Relaxed structures: NbCuIn2

In NbCuIn2, one Nb atom in 8 was replaced by Ti or Mo. All runs used one cell of 32 atoms, in which the atoms and the lattice relaxed.

NbCuIn2 (P4/mmm), relaxed in optPBE-vdW (VASP):
{"group": "P4/mmm", "cell": {"a": 4.29, "c": 4.045}, "sites": [["Cu", "1c", 0.5, 0.5, 0], ["In", "2e", 0, 0.5, 0.5], ["Nb", "1a", 0, 0, 0]]}

NbCuIn2 (P4/mmm), relaxed in r2SCAN+SOC (our DFT code):
{"group": "P4/mmm", "cell": {"a": 4.233, "c": 4.012}, "sites": [["Cu", "1c", 0.5, 0.5, 0], ["In", "2e", 0, 0.5, 0.5], ["Nb", "1a", 0, 0, 0]]}

NbCuIn2 (P4/mmm), relaxed in HSE06 (our DFT code):
{"group": "P4/mmm", "cell": {"a": 4.244, "c": 4.005}, "sites": [["Cu", "1c", 0.5, 0.5, 0], ["In", "2e", 0, 0.5, 0.5], ["Nb", "1a", 0, 0, 0]]}

Ti substituting for Nb in NbCuIn2 (P4/mmm), 1 in 8, relaxed in r2SCAN (our DFT code):
{"group": "I4/mmm", "cell": {"a": 8.463, "c": 16.04}, "sites": [["Cu", "8f", 0.25, 0.25, 0.25], ["Cu", "8h", 0.2497, 0.2497, 0], ["In", "16n", 0, 0.2486, 0.1241], ["In", "16n", 0, 0.2506, 0.3751], ["Nb", "2b", 0, 0, 0.5], ["Nb", "4c", 0, 0.5, 0], ["Nb", "4d", 0, 0.5, 0.25], ["Nb", "4e", 0, 0, 0.2506], ["Ti", "2a", 0, 0, 0]]}

Ti substituting for Nb in NbCuIn2 (P4/mmm), 1 in 8, relaxed in PBEsol (our DFT code):
{"group": "I4/mmm", "cell": {"a": 8.401, "c": 15.92}, "sites": [["Cu", "8f", 0.25, 0.25, 0.25], ["Cu", "8h", 0.2496, 0.2496, 0], ["In", "16n", 0, 0.2485, 0.124], ["In", "16n", 0, 0.2506, 0.3751], ["Nb", "2b", 0, 0, 0.5], ["Nb", "4c", 0, 0.5, 0], ["Nb", "4d", 0, 0.5, 0.25], ["Nb", "4e", 0, 0, 0.2505], ["Ti", "2a", 0, 0, 0]]}

Ti substituting for Nb in NbCuIn2 (P4/mmm), 1 in 8, relaxed in optPBE-vdW (VASP):
{"group": "I4/mmm", "cell": {"a": 8.574, "c": 16.178}, "sites": [["Cu", "8f", 0.25, 0.25, 0.25], ["Cu", "8h", 0.2499, 0.2499, 0.5], ["In", "16n", 0, 0.2485, 0.124], ["In", "16n", 0, 0.2506, 0.375], ["Nb", "2b", 0, 0, 0.5], ["Nb", "4c", 0, 0.5, 0], ["Nb", "4d", 0, 0.5, 0.25], ["Nb", "4e", 0, 0, 0.2506], ["Ti", "2a", 0, 0, 0]]}

Ti substituting for Nb in NbCuIn2 (P4/mmm), 1 in 8, relaxed in r2SCAN+SOC (our DFT code):
{"group": "I4/mmm", "cell": {"a": 8.461, "c": 16.039}, "sites": [["Cu", "8f", 0.25, 0.25, 0.25], ["Cu", "8h", 0.2497, 0.2497, 0], ["In", "16n", 0, 0.2485, 0.1241], ["In", "16n", 0, 0.2506, 0.3751], ["Nb", "2b", 0, 0, 0.5], ["Nb", "4c", 0, 0.5, 0], ["Nb", "4d", 0, 0.5, 0.25], ["Nb", "4e", 0, 0, 0.2506], ["Ti", "2a", 0, 0, 0]]}

Ti substituting for Nb in NbCuIn2 (P4/mmm), 1 in 8, relaxed in HSE06 (our DFT code):
{"group": "I4/mmm", "cell": {"a": 8.485, "c": 16.01}, "sites": [["Cu", "8f", 0.25, 0.25, 0.25], ["Cu", "8h", 0.2498, 0.2498, 0.5], ["In", "16n", 0, 0.2486, 0.1242], ["In", "16n", 0, 0.2506, 0.3751], ["Nb", "2b", 0, 0, 0.5], ["Nb", "4c", 0, 0.5, 0], ["Nb", "4d", 0, 0.5, 0.25], ["Nb", "4e", 0, 0, 0.2508], ["Ti", "2a", 0, 0, 0]]}

Mo substituting for Nb in NbCuIn2 (P4/mmm), 1 in 8, relaxed in r2SCAN (our DFT code):
{"group": "I4/mmm", "cell": {"a": 8.46, "c": 16.0}, "sites": [["Cu", "8f", 0.25, 0.25, 0.25], ["Cu", "8h", 0.2491, 0.2491, 0.5], ["In", "16n", 0, 0.249, 0.1239], ["In", "16n", 0, 0.25, 0.3745], ["Mo", "2a", 0, 0, 0], ["Nb", "2b", 0, 0, 0.5], ["Nb", "4c", 0, 0.5, 0], ["Nb", "4d", 0, 0.5, 0.25], ["Nb", "4e", 0, 0, 0.2491]]}

Mo substituting for Nb in NbCuIn2 (P4/mmm), 1 in 8, relaxed in PBEsol (our DFT code):
{"group": "I4/mmm", "cell": {"a": 8.401, "c": 15.874}, "sites": [["Cu", "8f", 0.25, 0.25, 0.25], ["Cu", "8h", 0.2493, 0.2493, 0.5], ["In", "16n", 0, 0.249, 0.1239], ["In", "16n", 0, 0.2501, 0.3746], ["Mo", "2a", 0, 0, 0], ["Nb", "2b", 0, 0, 0.5], ["Nb", "4c", 0, 0.5, 0], ["Nb", "4d", 0, 0.5, 0.25], ["Nb", "4e", 0, 0, 0.2494]]}

Mo substituting for Nb in NbCuIn2 (P4/mmm), 1 in 8, relaxed in optPBE-vdW (VASP):
{"group": "I4/mmm", "cell": {"a": 8.574, "c": 16.127}, "sites": [["Cu", "8f", 0.25, 0.25, 0.25], ["Cu", "8h", 0.2486, 0.2486, 0.5], ["In", "16n", 0, 0.2491, 0.1239], ["In", "16n", 0, 0.2501, 0.3744], ["Mo", "2a", 0, 0, 0], ["Nb", "2b", 0, 0, 0.5], ["Nb", "4c", 0, 0.5, 0], ["Nb", "4d", 0, 0.5, 0.25], ["Nb", "4e", 0, 0, 0.2491]]}

Mo substituting for Nb in NbCuIn2 (P4/mmm), 1 in 8, relaxed in r2SCAN+SOC (our DFT code):
{"group": "I4/mmm", "cell": {"a": 8.459, "c": 15.994}, "sites": [["Cu", "8f", 0.25, 0.25, 0.25], ["Cu", "8h", 0.249, 0.249, 0.5], ["In", "16n", 0, 0.249, 0.1239], ["In", "16n", 0, 0.25, 0.3745], ["Mo", "2a", 0, 0, 0], ["Nb", "2b", 0, 0, 0.5], ["Nb", "4c", 0, 0.5, 0], ["Nb", "4d", 0, 0.5, 0.25], ["Nb", "4e", 0, 0, 0.2491]]}

Mo substituting for Nb in NbCuIn2 (P4/mmm), 1 in 8, relaxed in HSE06 (our DFT code):
{"group": "I4/mmm", "cell": {"a": 8.486, "c": 15.949}, "sites": [["Cu", "8f", 0.25, 0.25, 0.25], ["Cu", "8h", 0.2493, 0.2493, 0.5], ["In", "16n", 0, 0.2492, 0.124], ["In", "16n", 0, 0.25, 0.3744], ["Mo", "2a", 0, 0, 0], ["Nb", "2b", 0, 0, 0.5], ["Nb", "4c", 0, 0.5, 0], ["Nb", "4d", 0, 0.5, 0.25], ["Nb", "4e", 0, 0, 0.2488]]}
